Crystal record: NiPS (P3m1)

NiPS was built from NiSbTe (P3m1) by replacing Sb by P, then replacing Te by S.

The geometry is from r2SCAN+rVV10 (our DFT code, 500 eV cutoff) under symmetry constraints. Single-point runs followed with the hybrid HSE06 (our DFT code). Values from rVV10 (our DFT code) follow a separate relaxation.

Computing times, on virtual CPUs of a shared AMD EPYC server
Method | k-points | One run
r2SCAN+rVV10 (our DFT code) | 11×11×7 | 22 s on 1 CPU
r2SCAN+rVV10 (VASP) | 11×11×7 | not given
rVV10 (our DFT code) | 11×11×7 | 19 s on 1 CPU
MS2 (GPAW) | 11×11×7 | not given
HSE06 (our DFT code) | 9×9×6 | 29 s on 2 CPUs
RPA@r2SCAN (VASP) | n/a | not given
PBEsol+DMFT (w2dynamics) | 20×20×14 | not given
One run is the wall time to compute the 3-atom cell from scratch, at fixed geometry with those k-points, plus any analysis of its bands, orbitals and charges, which differs between methods. The RPA's time for a cell covers about twenty starts of its program, on the primitive cell and several k-meshes, which count as one run. DMFT's k-points and times are for primitive cells, which can have fewer atoms, and one run covers its bands and all the iterations of its loop.

A machine-learned potential finds that this structure, once disturbed, distorts and gains at least 147 meV per atom. The properties listed below are for a state with no moment on Ni. The formation energy's elemental references include orthorhombic P and the S8 molecule. The Fermi velocity is from interpolated bands, which at times puts it 10 to 20% too low. HSE06 tends to make a metal's bands too wide and its moments too large, so a GGA is often nearer to measurement. The density of states is a broadened average over interpolated bands, and can be 20% or more from the value at the Fermi level itself.

The crystal is trigonal (P3m1). Its primitive cell in extended XYZ format, in Å:
3
Lattice="3.401 0 0 -1.7005 2.9453 0 0 0 4.3516" pbc="T T T"
Ni 0 0 0.039
P 0 1.964 1.094
S 1.7 0.982 3.25

At 0 K, rVV10 finds it unstable against strain. The RPA's numerical error is about 5 meV per atom in a crystal with a clear gap and 15 in one without, or at times three times that, so it doesn't resolve smaller differences. Its formation energies count from magnetic elements whose own energies can be 0.1 to 0.2 eV per atom off. In RPA@r2SCAN (VASP), at the r2SCAN+rVV10 geometry, this crystal's formation energy from the elements is −0.132 eV/atom.

Property | r2SCAN+rVV10 | HSE06 | rVV10
Formation energy (eV/atom) | −0.234 | n/a | −0.201
Volume per atom (Å³) | 14.53 | n/a | 15.74
Density of states at E_F (states/eV per atom) | 0.36 | 0.27 | 0.40
Mean Fermi velocity (10⁵ m/s) | 6.7 | 8.2 | 5.8

It has no band gap in r2SCAN+rVV10, and the states at the Fermi level are mainly S p, P p and Ni d. It has none in HSE06 either. Local-orbital LDA in the program CP2K disagrees on the volume per atom, giving 13.25 Å³. LDA in the program GPAW disagrees on the volume per atom, giving 13.27 Å³. Dynamical mean-field theory (PBEsol+DMFT in w2dynamics; U = 8.5 eV and J = 0.93 eV on Ni d; a static U of 2 eV on P p and 3 eV on S p) describes the paramagnet at 600 K. Such results depend on U and J, and some true Mott insulators stay metals. The paramagnet is a Fermi liquid. It has a mass enhancement of 1.1 and no large unscreened d moment.

A sample of this composition has been made, with a cell that fits P213 (quoted by Garcia i Sobany, 2009).